Relaxed structures: MgHgSe2

In MgHgSe2, one Se atom in 14 (next to 1 Hg and 3 Mg) was replaced by P, Br or Te. All runs used one cell of 28 atoms, in which the atoms and the lattice relaxed.

P substituting for Se (next to 1 Hg and 3 Mg) in MgHgSe2 (R3m), 1 in 14, relaxed in r2SCAN (VASP):
{"group": "R3", "cell": {"a": 11.293, "c": 20.994}, "sites": [["Hg", "3a", 0, 0, 0.9761], ["Hg", "9b", 0.0493, 0.2412, 0.6669], ["Hg", "9b", 0.1469, 0.7235, 0.9994], ["Mg", "3a", 0, 0, 0.5038], ["Mg", "9b", 0.0466, 0.2377, 0.1702], ["Mg", "9b", 0.1461, 0.7139, 0.5028], ["P", "3a", 0, 0, 0.8618], ["Se", "3a", 0, 0, 0.3797], ["Se", "9b", 0.0436, 0.2273, 0.0468], ["Se", "9b", 0.0474, 0.2378, 0.5392], ["Se", "9b", 0.1414, 0.7166, 0.3785], ["Se", "9b", 0.1423, 0.7135, 0.8724]]}

P substituting for Se (next to 1 Hg and 3 Mg) in MgHgSe2 (R3m), 1 in 14, relaxed in PBEsol (VASP):
{"group": "R3", "cell": {"a": 11.275, "c": 20.797}, "sites": [["Hg", "3a", 0, 0, 0.9772], ["Hg", "9b", 0.0485, 0.2406, 0.6675], ["Hg", "9b", 0.1461, 0.722, 0.9999], ["Mg", "3a", 0, 0, 0.5038], ["Mg", "9b", 0.0461, 0.2377, 0.17], ["Mg", "9b", 0.1462, 0.7139, 0.5036], ["P", "3a", 0, 0, 0.8617], ["Se", "3a", 0, 0, 0.3787], ["Se", "9b", 0.0439, 0.2276, 0.0453], ["Se", "9b", 0.0473, 0.2376, 0.5395], ["Se", "9b", 0.1413, 0.7159, 0.3779], ["Se", "9b", 0.1421, 0.713, 0.8725]]}

Br substituting for Se (next to 1 Hg and 3 Mg) in MgHgSe2 (R3m), 1 in 14, relaxed in r2SCAN (VASP):
{"group": "R3", "cell": {"a": 11.465, "c": 21.059}, "sites": [["Br", "3a", 0, 0, 0.8677], ["Hg", "3a", 0, 0, 0.0327], ["Hg", "9b", 0.0552, 0.2409, 0.6654], ["Hg", "9b", 0.1403, 0.7066, 0.9975], ["Mg", "3a", 0, 0, 0.5005], ["Mg", "9b", 0.0488, 0.2415, 0.1677], ["Mg", "9b", 0.1321, 0.716, 0.498], ["Se", "3a", 0, 0, 0.3781], ["Se", "9b", 0.049, 0.238, 0.5367], ["Se", "9b", 0.0527, 0.2473, 0.045], ["Se", "9b", 0.1445, 0.7148, 0.8689], ["Se", "9b", 0.1475, 0.7186, 0.3776]]}

Br substituting for Se (next to 1 Hg and 3 Mg) in MgHgSe2 (R3m), 1 in 14, relaxed in PBEsol (VASP):
{"group": "R3", "cell": {"a": 11.426, "c": 20.905}, "sites": [["Br", "3a", 0, 0, 0.8688], ["Hg", "3a", 0, 0, 0.0315], ["Hg", "9b", 0.0542, 0.2404, 0.6655], ["Hg", "9b", 0.1402, 0.7073, 0.9982], ["Mg", "3a", 0, 0, 0.5005], ["Mg", "9b", 0.049, 0.241, 0.1678], ["Mg", "9b", 0.1326, 0.7157, 0.4981], ["Se", "3a", 0, 0, 0.3771], ["Se", "9b", 0.0488, 0.2381, 0.5372], ["Se", "9b", 0.0523, 0.2471, 0.0442], ["Se", "9b", 0.1446, 0.715, 0.8697], ["Se", "9b", 0.1474, 0.7182, 0.3766]]}

Te substituting for Se (next to 1 Hg and 3 Mg) in MgHgSe2 (R3m), 1 in 14, relaxed in r2SCAN (VASP):
{"group": "R3", "cell": {"a": 11.448, "c": 20.96}, "sites": [["Hg", "3a", 0, 0, 0.9983], ["Hg", "9b", 0.0498, 0.8119, 0.6685], ["Hg", "9b", 0.1438, 0.4267, 0.9997], ["Mg", "3a", 0, 0, 0.4979], ["Mg", "9b", 0.0517, 0.7968, 0.1671], ["Mg", "9b", 0.1398, 0.4286, 0.4974], ["Se", "3a", 0, 0, 0.6214], ["Se", "9b", 0.0437, 0.8102, 0.7964], ["Se", "9b", 0.0495, 0.8084, 0.2898], ["Se", "9b", 0.1418, 0.427, 0.6202], ["Se", "9b", 0.1435, 0.4324, 0.1283], ["Te", "3a", 0, 0, 0.1306]]}

Te substituting for Se (next to 1 Hg and 3 Mg) in MgHgSe2 (R3m), 1 in 14, relaxed in PBEsol (VASP):
{"group": "R3", "cell": {"a": 11.413, "c": 20.824}, "sites": [["Hg", "3a", 0, 0, 0.002], ["Hg", "9b", 0.0498, 0.2401, 0.6673], ["Hg", "9b", 0.1444, 0.7155, 0.9987], ["Mg", "3a", 0, 0, 0.5021], ["Mg", "9b", 0.0442, 0.2379, 0.1693], ["Mg", "9b", 0.13, 0.7184, 0.4996], ["Se", "3a", 0, 0, 0.3777], ["Se", "9b", 0.0442, 0.2343, 0.5389], ["Se", "9b", 0.0485, 0.2396, 0.0456], ["Se", "9b", 0.142, 0.7157, 0.3761], ["Se", "9b", 0.1435, 0.7102, 0.8708], ["Te", "3a", 0, 0, 0.8693]]}
